Trigonal FeAlO3 from first principles

The starting structure is Materials Project mp-1178577.

Method
VASP relaxed the atoms and the lattice in PBE+U, with PBE PAW potentials (O, Al, Fe_pv), a 520 eV cutoff, Gaussian smearing of 0.05 eV, U = 5.3 eV on Fe d and 5×5×5 k-points along the computed cell's own vectors. r2SCAN was run once at that geometry, with no U, from the same starting spins. The spins are collinear and spin–orbit coupling is left out, so no moment has an orbital part. An atom's moment is the part within a sphere round it, so the atoms' moments needn't add up to the cell's. In a test, such moments on V to Ni lay typically 0.2 to 0.4 μB from measured ordered moments. In a test, a search of spin orders like the one below ended with antiparallel spins for three in four known antiferromagnets, and with parallel ones for seven in eight ferromagnets.

Computing times, on virtual CPUs of a shared server
Method | k-points | Work | Runs | Total CPU time
PBE+U (VASP) | 5×5×5 | 1 cell of 20 atoms, relaxed | 7 | 46 min
r2SCAN (VASP) | 5×5×5 | 1 cell of 20 atoms, fixed geometry | 1 | 27 min
A total includes any relaxation, mostly from another method's geometry, and further runs for band edges, spin states, other properties or references, whose cells and meshes can differ.

The PBE+U formation energy is against the pure elements, each relaxed by the same method but with no U on Fe. It includes the fitted corrections of Wang et al. (2021) that the Materials Project uses: −0.687 eV for each O and −2.256 eV for each Fe. In a test on known compounds, such values lay typically 0.05 eV per atom from measured enthalpies, and over 0.18 in one case of ten. It doesn't show whether the crystal is stable against other compounds.

Results
Property | Method and value
Net spin moment of the 20-atom cell | PBE+U gives 0.00 μB, r2SCAN gives 0.00 μB
Formation energy | PBE+U gives −2.541 eV/atom
Volume | PBE+U gives 9.63 Å³ per atom

In PBE+U the state given has antiparallel spins that cancel, and a gap at the computed k-points. Its spins started with sizes of 5 μB on Fe. The cell was doubled to hold this order. The crystal was first relaxed from a start with parallel spins, and two other patterns of signs were then tried at that geometry. The lower lay 14 meV per atom of Fe below the first state, so it was relaxed in its turn and is the one given. The first had parallel spins, with a net moment of 20.00 μB for this cell. An order that wasn't tried may lie lower. The relaxation kept the symmetry of the atoms and their starting spins. Any distortions of under 0.02 Å were then averaged out.

Structure
The crystal is trigonal (R-3). Its 20-atom cell in fractional coordinates:
a, b, c = 4.957, 4.957, 9.496 Å; α, β, γ = 105.13°, 74.87°, 120°
O 0.079 0.6368 0.8686
O 0.8109 0.579 0.6314
O 0.1368 0.1891 0.6314
O 0.3632 0.3109 0.8686
O 0.6891 0.921 0.8686
O 0.421 0.8632 0.6314
O 0.579 0.1368 0.3686
O 0.3109 0.079 0.1314
O 0.6368 0.6891 0.1314
O 0.8632 0.8109 0.3686
O 0.1891 0.421 0.3686
O 0.921 0.3632 0.1314
Al 0.5759 0.4241 0.2724
Al 0.9241 0.0759 0.2276
Al 0.0759 0.9241 0.7724
Al 0.4241 0.5759 0.7276
Fe 0.8212 0.1788 0.5365
Fe 0.6788 0.3212 0.9635
Fe 0.3212 0.6788 0.0365
Fe 0.1788 0.8212 0.4635

Spin moments in μB, in the same order of atoms:
PBE+U: −0.16 0.16 0.16 −0.16 −0.16 0.16 0.16 −0.16 −0.16 0.16 0.16 −0.16 0.00 0.00 0.00 0.00 4.30 −4.30 −4.30 4.30
r2SCAN: −0.20 0.20 0.20 −0.20 −0.20 0.20 0.20 −0.20 −0.20 0.20 0.20 −0.20 0.00 0.00 0.00 0.00 4.13 −4.13 −4.13 4.13